Relaxed structures: Cd4Zn4S7Se

In Cd4Zn4S7Se, every Cd atom was replaced by Be or Hg. Each began in the structure of Cd4Zn4S7Se, and the atoms and the lattice relaxed within its symmetry.

Hg4Zn4S7Se (P3m1), held on the lattice of Cd4Zn4S7Se, relaxed in PBE:
{"group": "P3m1", "cell": {"a": 4.034, "c": 26.642}, "sites": [["Hg", "1a", 0, 0, 0.1302], ["Hg", "1a", 0, 0, 0.6249], ["Hg", "1c", "2/3", "1/3", 0.4913], ["Hg", "1c", "2/3", "1/3", 0.759], ["S", "1a", 0, 0, 0.2257], ["S", "1a", 0, 0, 0.4529], ["S", "1a", 0, 0, 0.7201], ["S", "1c", "2/3", "1/3", 0.0915], ["S", "1c", "2/3", "1/3", 0.3396], ["S", "1c", "2/3", "1/3", 0.5864], ["S", "1c", "2/3", "1/3", 0.8547], ["Se", "1a", 0, 0, 0.9728], ["Zn", "1a", 0, 0, 0.3652], ["Zn", "1a", 0, 0, 0.8802], ["Zn", "1c", "2/3", "1/3", 0.004], ["Zn", "1c", "2/3", "1/3", 0.2515]]}
